Relaxed structures: MoAlB

Hydrostatic pressure was applied to MoAlB. The atoms and the lattice relaxed at each pressure.

MoAlB (Cmcm), at 5 GPa, relaxed in r2SCAN (VASP):
{"group": "Cmcm", "cell": {"a": 3.184, "b": 13.857, "c": 3.08}, "sites": [["Al", "4c", 0, 0.3008, 0.25], ["B", "4c", 0, 0.466, 0.25], ["Mo", "4c", 0, 0.0899, 0.25]]}

MoAlB (Cmcm), at 5 GPa, relaxed in PBEsol (GPAW):
{"group": "Cmcm", "cell": {"a": 3.167, "b": 13.858, "c": 3.072}, "sites": [["Al", "4c", 0, 0.3012, 0.25], ["B", "4c", 0, 0.4663, 0.25], ["Mo", "4c", 0, 0.0894, 0.25]]}

MoAlB (Cmcm), at 10 GPa, relaxed in r2SCAN (VASP):
{"group": "Cmcm", "cell": {"a": 3.163, "b": 13.759, "c": 3.062}, "sites": [["Al", "4c", 0, 0.3004, 0.25], ["B", "4c", 0, 0.4658, 0.25], ["Mo", "4c", 0, 0.0903, 0.25]]}

MoAlB (Cmcm), at 10 GPa, relaxed in PBEsol (GPAW):
{"group": "Cmcm", "cell": {"a": 3.146, "b": 13.755, "c": 3.055}, "sites": [["Al", "4c", 0, 0.3008, 0.25], ["B", "4c", 0, 0.466, 0.25], ["Mo", "4c", 0, 0.0898, 0.25]]}

MoAlB (Cmcm), at 15 GPa, relaxed in r2SCAN (VASP):
{"group": "Cmcm", "cell": {"a": 3.143, "b": 13.671, "c": 3.045}, "sites": [["Al", "4c", 0, 0.3, 0.25], ["B", "4c", 0, 0.4655, 0.25], ["Mo", "4c", 0, 0.0906, 0.25]]}

MoAlB (Cmcm), at 15 GPa, relaxed in PBEsol (GPAW):
{"group": "Cmcm", "cell": {"a": 3.127, "b": 13.662, "c": 3.038}, "sites": [["Al", "4c", 0, 0.3004, 0.25], ["B", "4c", 0, 0.4658, 0.25], ["Mo", "4c", 0, 0.0902, 0.25]]}
